Computed properties of Co8Pd3 (C2/m)

Co8Pd3 was derived from Co8Pt3 (C2/m) by replacing Pt by Pd.

Method
The geometry is from PBEsol (VASP, 450 eV cutoff) under symmetry constraints. Single-point runs followed with r2SCAN (VASP). Values from the machine-learned potential SevenNet-0 follow a separate relaxation.

Computing times, on virtual CPUs of a shared AMD EPYC server
Method | k-points | One run
PBEsol (VASP) | 10×10×4 | 3.5 min on 16 CPUs
r2SCAN (VASP) | 10×10×4 | 14 min on 16 CPUs
SevenNet-0 | n/a | under 1 s on 1 CPU
One run is the wall time to compute the 11-atom cell from scratch, at fixed geometry with those k-points, plus any analysis of its bands, orbitals and charges, which differs between methods.

The density of states is a broadened average over interpolated bands, and can be 20% or more from the value at the Fermi level itself. Bulk Co8Pd3 was computed with parallel spins. At its relaxed geometry under PBEsol, one antiparallel start ends about 230 meV per magnetic atom higher, and no other order was tried.

Structure
data_Co8Pd3
_symmetry_space_group_name_H-M 'C2/m'
_symmetry_Int_Tables_number 12
_cell_length_a 8.033
_cell_length_b 3.601
_cell_length_c 9.222
_cell_angle_alpha 90
_cell_angle_beta 105.92
_cell_angle_gamma 90
loop_
_atom_site_label
_atom_site_fract_x
_atom_site_fract_y
_atom_site_fract_z
Co1 0.1824 0 0.2733
Co2 0.7274 0 0.0886
Co3 0.3558 0 0.5457
Co4 0.4554 0 0.1811
Pd1 0 0 0
Pd2 0.0917 0 0.6418

Stability
At 0 K, SevenNet-0 finds no imaginary vibration in a supercell of 44 atoms. In PBEsol it is unstable against its elements.

Properties
Formation energy (eV/atom): PBEsol gives 0.077, SevenNet-0 gives 0.059
Spin moment per atom (μB): PBEsol gives 1.34, r2SCAN gives 1.45
Volume per atom (Å³): PBEsol gives 11.66, SevenNet-0 gives 12.31
Bulk modulus (GPa): SevenNet-0 gives 172
Density of states within 0.4 eV of E_F (states/eV per atom): PBEsol gives 1.06, r2SCAN gives 0.77

It has no band gap in PBEsol, and the states at the Fermi level are mainly Co d.